Relaxed structures: In3AsSb2

In In3AsSb2, a fraction x of the Sb atoms was replaced by P. Every composition used one cell of 12 atoms with 4 of these sites, and the atoms and the lattice relaxed.

In3AsSb2 (Cmc21), relaxed in PBE:
{"group": "Cmc2_1", "cell": {"a": 5.921, "b": 6.274, "c": 17.996}, "sites": [["As", "4a", 0, 0.1125, 0.4201], ["In", "4a", 0, 0.0483, 0.7692], ["In", "4a", 0, 0.3914, 0.592], ["In", "4a", 0, 0.4251, 0.917], ["Sb", "4a", 0, 0.0842, 0.0547], ["Sb", "4a", 0, 0.4504, 0.247]]}
